Relaxed structures: Fe2CoAl2Ga2

Biaxial strain was applied to Fe2CoAl2Ga2 in the (001) plane. Positive strain is tensile. Indices refer to the conventional cell of the ordered crystal (Fmmm). On the tetragonal axes of the simpler crystal in which Ga and Al aren't told apart, (001) is of the type {110}. The atoms and the rest of the lattice relaxed, so that the only stress is the imposed one.

Fe2CoAl2Ga2 (Fmmm), relaxed in r2SCAN (VASP):
{"group": "Fmmm", "cell": {"a": 5.688, "b": 7.913, "c": 7.956}, "sites": [["Al", "8e", 0.25, 0.25, 0], ["Co", "4a", 0, 0, 0], ["Fe", "8c", 0, 0.25, 0.25], ["Ga", "8d", 0.25, 0, 0.25]]}

Fe2CoAl2Ga2 (Fmmm), relaxed in PBEsol (GPAW):
{"group": "Fmmm", "cell": {"a": 5.693, "b": 7.95, "c": 7.996}, "sites": [["Al", "8e", 0.25, 0.25, 0], ["Co", "4a", 0, 0, 0], ["Fe", "8c", 0, 0.25, 0.25], ["Ga", "8d", 0.25, 0, 0.25]]}

Fe2CoAl2Ga2 (Fmmm), -1.5% biaxial strain in the (001) plane, relaxed in r2SCAN (VASP):
{"group": "Fmmm", "cell": {"a": 5.602, "b": 7.794, "c": 8.026}, "sites": [["Al", "8e", 0.25, 0.25, 0], ["Co", "4a", 0, 0, 0], ["Fe", "8c", 0, 0.25, 0.25], ["Ga", "8d", 0.25, 0, 0.25]]}

Fe2CoAl2Ga2 (Fmmm), -1.5% biaxial strain in the (001) plane, relaxed in PBEsol (GPAW):
{"group": "Fmmm", "cell": {"a": 5.607, "b": 7.83, "c": 8.07}, "sites": [["Al", "8e", 0.25, 0.25, 0], ["Co", "4a", 0, 0, 0], ["Fe", "8c", 0, 0.25, 0.25], ["Ga", "8d", 0.25, 0, 0.25]]}

Fe2CoAl2Ga2 (Fmmm), -3% biaxial strain in the (001) plane, relaxed in r2SCAN (VASP):
{"group": "Fmmm", "cell": {"a": 5.517, "b": 7.675, "c": 8.094}, "sites": [["Al", "8e", 0.25, 0.25, 0], ["Co", "4a", 0, 0, 0], ["Fe", "8c", 0, 0.25, 0.25], ["Ga", "8d", 0.25, 0, 0.25]]}

Fe2CoAl2Ga2 (Fmmm), -3% biaxial strain in the (001) plane, relaxed in PBEsol (GPAW):
{"group": "Fmmm", "cell": {"a": 5.522, "b": 7.711, "c": 8.144}, "sites": [["Al", "8e", 0.25, 0.25, 0], ["Co", "4a", 0, 0, 0], ["Fe", "8c", 0, 0.25, 0.25], ["Ga", "8d", 0.25, 0, 0.25]]}

Fe2CoAl2Ga2 (Fmmm), -4.5% biaxial strain in the (001) plane, relaxed in r2SCAN (VASP):
{"group": "Fmmm", "cell": {"a": 5.432, "b": 7.557, "c": 8.162}, "sites": [["Al", "8e", 0.25, 0.25, 0], ["Co", "4a", 0, 0, 0], ["Fe", "8c", 0, 0.25, 0.25], ["Ga", "8d", 0.25, 0, 0.25]]}

Fe2CoAl2Ga2 (Fmmm), -4.5% biaxial strain in the (001) plane, relaxed in PBEsol (GPAW):
{"group": "Fmmm", "cell": {"a": 5.436, "b": 7.592, "c": 8.22}, "sites": [["Al", "8e", 0.25, 0.25, 0], ["Co", "4a", 0, 0, 0], ["Fe", "8c", 0, 0.25, 0.25], ["Ga", "8d", 0.25, 0, 0.25]]}

Fe2CoAl2Ga2 (Fmmm), -4.5% biaxial strain in the (001) plane, other dimensions held, relaxed in r2SCAN (VASP):
{"group": "Fmmm", "cell": {"a": 5.432, "b": 7.557, "c": 7.957}, "sites": [["Al", "8e", 0.25, 0.25, 0], ["Co", "4a", 0, 0, 0], ["Fe", "8c", 0, 0.25, 0.25], ["Ga", "8d", 0.25, 0, 0.25]]}

Fe2CoAl2Ga2 (Fmmm), -4.5% biaxial strain in the (001) plane, other dimensions held, relaxed in PBEsol (GPAW):
{"group": "Fmmm", "cell": {"a": 5.436, "b": 7.592, "c": 7.996}, "sites": [["Al", "8e", 0.25, 0.25, 0], ["Co", "4a", 0, 0, 0], ["Fe", "8c", 0, 0.25, 0.25], ["Ga", "8d", 0.25, 0, 0.25]]}
